Relaxed structures: Hf2Ge

In Hf2Ge, every Hf atom was replaced by Ti or Zr. Each began in the structure of Hf2Ge, and the atoms and the lattice relaxed within its symmetry.

Hf2Ge (I4/mcm), relaxed in BEEF-vdW (VASP):
{"group": "I4/mcm", "cell": {"a": 6.621, "c": 5.316}, "sites": [["Ge", "4a", 0, 0, 0.25], ["Hf", "8h", 0.1555, 0.3445, 0.5]]}

Hf2Ge (I4/mcm), relaxed in rev-vdW-DF2 (CP2K):
{"group": "I4/mcm", "cell": {"a": 6.607, "c": 5.318}, "sites": [["Ge", "4a", 0, 0, 0.25], ["Hf", "8h", 0.1552, 0.3448, 0.5]]}

Ti2Ge (I4/mcm), relaxed in rev-vdW-DF2 (CP2K):
{"group": "I4/mcm", "cell": {"a": 6.173, "c": 5.117}, "sites": [["Ge", "4a", 0, 0, 0.25], ["Ti", "8h", 0.1506, 0.3494, 0]]}

Zr2Ge (I4/mcm), relaxed in BEEF-vdW (VASP):
{"group": "I4/mcm", "cell": {"a": 6.68, "c": 5.425}, "sites": [["Ge", "4a", 0, 0, 0.25], ["Zr", "8h", 0.1564, 0.3436, 0.5]]}

Zr2Ge (I4/mcm), relaxed in LDA (VASP):
{"group": "I4/mcm", "cell": {"a": 6.539, "c": 5.338}, "sites": [["Ge", "4a", 0, 0, 0.25], ["Zr", "8h", 0.1559, 0.3441, 0.5]]}

Zr2Ge (I4/mcm), relaxed in HISS (our DFT code):
{"group": "I4/mcm", "cell": {"a": 6.658, "c": 5.367}, "sites": [["Ge", "4a", 0, 0, 0.25], ["Zr", "8h", 0.1561, 0.3439, 0.5]]}

Zr2Ge (I4/mcm), relaxed in rev-vdW-DF2 (CP2K):
{"group": "I4/mcm", "cell": {"a": 6.668, "c": 5.445}, "sites": [["Ge", "4a", 0, 0, 0.25], ["Zr", "8h", 0.1558, 0.3442, 0]]}

Ti2Ge (I4/mcm), held on the lattice of Hf2Ge, relaxed in r2SCAN (our DFT code):
{"group": "I4/mcm", "cell": {"a": 6.596, "c": 5.294}, "sites": [["Ge", "4a", 0, 0, 0.25], ["Ti", "8h", 0.1535, 0.3465, 0.5]]}

Ti2Ge (I4/mcm), held on the lattice of Hf2Ge, relaxed in PBEsol (our DFT code):
{"group": "I4/mcm", "cell": {"a": 6.545, "c": 5.262}, "sites": [["Ge", "4a", 0, 0, 0.25], ["Ti", "8h", 0.1533, 0.3467, 0.5]]}

Ti2Ge (I4/mcm), held on the lattice of Hf2Ge, relaxed in LDA (VASP):
{"group": "I4/mcm", "cell": {"a": 6.48, "c": 5.222}, "sites": [["Ge", "4a", 0, 0, 0.25], ["Ti", "8h", 0.1528, 0.3472, 0.5]]}

Ti2Ge (I4/mcm), held on the lattice of Hf2Ge, relaxed in r2SCAN+SOC (our DFT code):
{"group": "I4/mcm", "cell": {"a": 6.592, "c": 5.29}, "sites": [["Ge", "4a", 0, 0, 0.25], ["Ti", "8h", 0.1535, 0.3465, 0.5]]}

Ti2Ge (I4/mcm), held on the lattice of Hf2Ge, relaxed in HSE06 (our DFT code):
{"group": "I4/mcm", "cell": {"a": 6.634, "c": 5.272}, "sites": [["Ge", "4a", 0, 0, 0.25], ["Ti", "8h", 0.1521, 0.3479, 0.5]]}

Ti2Ge (I4/mcm), held on the lattice of Hf2Ge, relaxed in rev-vdW-DF2 (CP2K):
{"group": "I4/mcm", "cell": {"a": 6.607, "c": 5.319}, "sites": [["Ge", "4a", 0, 0, 0.25], ["Ti", "8h", 0.1516, 0.3484, 0.5]]}
